Relaxed structures: La3Y2

Films of La3Y2 were cut with (0001) or (10-11) faces. Each has the bulk's composition, and bare surfaces. Indices refer to the conventional cell of the ordered crystal (R-3m). On the cubic axes of the simpler crystal in which Y and La aren't told apart, (0001) is of the type {111} and (10-11) is of the type {733}. The in-plane lattice was held at the bulk's, and all atoms relaxed.

La3Y2 (R-3m), relaxed in PBEsol:
{"group": "R-3m", "cell": {"a": 3.602, "c": 43.856}, "sites": [["La", "3a", 0, 0, 0], ["La", "6c", 0, 0, 0.2005], ["Y", "6c", 0, 0, 0.3992]]}

La3Y2 (R-3m), relaxed in r2SCAN+SOC:
{"group": "R-3m", "cell": {"a": 3.698, "c": 45.01}, "sites": [["La", "3a", 0, 0, 0], ["La", "6c", 0, 0, 0.2012], ["Y", "6c", 0, 0, 0.399]]}

The (0001) surface of La3Y2 (R-3m), 14.6 Å film, relaxed in r2SCAN:
5
Lattice="3.6976 0 0 -1.8488 3.2022 0 0 0 24.6518" pbc="T T F"
La 0 0 6.481
Y 0 2.135 9.338
La 1.849 1.067 12.326
Y 0 0 15.314
La 0 2.135 18.171

The (0001) surface of La3Y2 (R-3m), 14.6 Å film, relaxed in PBEsol:
5
Lattice="3.6021 0 0 -1.8011 3.1195 0 0 0 24.6518" pbc="T T F"
La 0 0 6.599
Y 0 2.08 9.408
La 1.801 1.04 12.326
Y 0 0 15.243
La 0 2.08 18.053

The (0001) surface of La3Y2 (R-3m), 14.6 Å film, relaxed in r2SCAN+SOC:
5
Lattice="3.6983 0 0 -1.8492 3.2028 0 0 0 24.6518" pbc="T T F"
La 0 0 6.48
Y 0 2.135 9.338
La 1.849 1.068 12.326
Y 0 0 15.314
La 0 2.135 18.172

The (10-11) surface of La3Y2 (R-3m), 9.3 Å film, relaxed in r2SCAN:
15
Lattice="3.6976 0 0 -1.8488 15.0393 0 0 0 21.7085" pbc="T T F"
Y 1.849 12.005 6.615
La 0 5.795 7.43
La 0 14.832 7.625
La 1.849 8.666 8.071
Y 0 2.693 9.114
Y 0 11.69 9.49
La 1.849 5.507 10.515
La 1.849 14.585 10.854
La 0 8.624 11.193
Y 1.849 2.44 12.218
Y 1.849 11.438 12.594
La 0 5.465 13.637
La 0 14.338 14.083
La 1.849 8.336 14.279
Y 0 2.125 15.094

The (10-11) surface of La3Y2 (R-3m), 9.3 Å film, relaxed in PBEsol:
15
Lattice="3.6021 0 0 -1.8011 14.6561 0 0 0 21.7085" pbc="T T F"
Y 1.801 11.671 6.725
La 0 5.686 7.437
La 0 14.442 7.743
La 1.801 8.487 8.279
Y 0 2.641 9.124
Y 0 11.4 9.567
La 1.801 5.392 10.456
La 1.801 14.213 10.854
La 0 8.378 11.253
Y 1.801 2.371 12.141
Y 1.801 11.13 12.585
La 0 5.283 13.43
La 0 13.984 13.966
La 1.801 8.085 14.272
Y 0 2.1 14.984

The (10-11) surface of La3Y2 (R-3m), 9.3 Å film, relaxed in r2SCAN+SOC:
15
Lattice="3.6983 0 0 -1.8492 15.0405 0 0 0 21.7085" pbc="T T F"
Y 1.849 12.009 6.611
La 0 5.789 7.426
La 0 14.838 7.622
La 1.849 8.67 8.07
Y 0 2.693 9.119
Y 0 11.692 9.486
La 1.849 5.508 10.512
La 1.849 14.586 10.854
La 0 8.623 11.197
Y 1.849 2.439 12.222
Y 1.849 11.439 12.589
La 0 5.461 13.638
La 0 14.334 14.086
La 1.849 8.343 14.283
Y 0 2.122 15.098
